RbMg4ScAs4 (P2/m)

The starting structure is that of SrMg2Sb2 (P-3m1), with Sb replaced by As and Sr replaced by equal parts of Rb and Sc in one ordered arrangement.

Method
VASP relaxed the cell in PBEsol, with PBE PAW potentials (Mg, Sc_sv, As, Rb_sv), a 450 eV cutoff, Gaussian smearing of 0.02 eV. That geometry also served for the hybrid HSE03 (VASP) and r2SCAN+rVV10 (VASP). A copy was also relaxed with the machine-learned potential PET-OMat-S.

Computing times, on virtual CPUs of a shared server
Method | k-points | One run
PBEsol (VASP) | 4×6×3 | 2.4 min on 1 CPU
r2SCAN+rVV10 (VASP) | 4×6×3 | 4.6 min on 2 CPUs
HSE03 (VASP) | 2×3×2 | 4.1 min on 2 CPUs
PET-OMat-S | n/a | under 1 s on 1 CPU
One run is the wall time to compute the 10-atom cell from scratch, at fixed geometry with those k-points, plus any analysis of its bands, orbitals and charges, which differs between methods.

The HSE03 k-mesh misses a band edge, which was reached by a step of 0.43 eV along the PBEsol bands.

Structure
Monoclinic, P2/m (No. 10), with a = 7.056 Å, b = 4.324 Å, c = 7.647 Å, β = 90.6°
Mg 2m (0.618, 0, 0.333), 2n (0.350, 1/2, 0.166)
Sc 1f (0, 1/2, 1/2)
As 2n (0.728, 1/2, 0.185), 2m (0.224, 0, 0.358)
Rb 1a (0, 0, 0)

Stability
At 0 K, PBEsol finds no imaginary vibration at the zone centre, though PET-OMat-S finds a vibration that is very soft or unstable.

Properties
Property | Method and value
Band gap (eV) | PBEsol gives 0.38, HSE03 gives 0.93, r2SCAN+rVV10 gives 0.74
Formation energy (eV/atom) | PBEsol gives −0.667, PET-OMat-S gives −0.663
Volume per atom (Å³) | PBEsol gives 23.33, PET-OMat-S gives 24.26
Bulk modulus (GPa) | PBEsol gives 51, PET-OMat-S gives 47
Harmonic-mean electron mass (m_e) | PBEsol gives 0.384, r2SCAN+rVV10 gives 0.429
Harmonic-mean hole mass (m_e) | PBEsol gives 0.20, r2SCAN+rVV10 gives 0.25
Shear modulus (GPa) | PBEsol gives 33, PET-OMat-S gives 31

In PBEsol the gap is indirect; the valence edge is mainly As p; the conduction edge is mainly Sc d.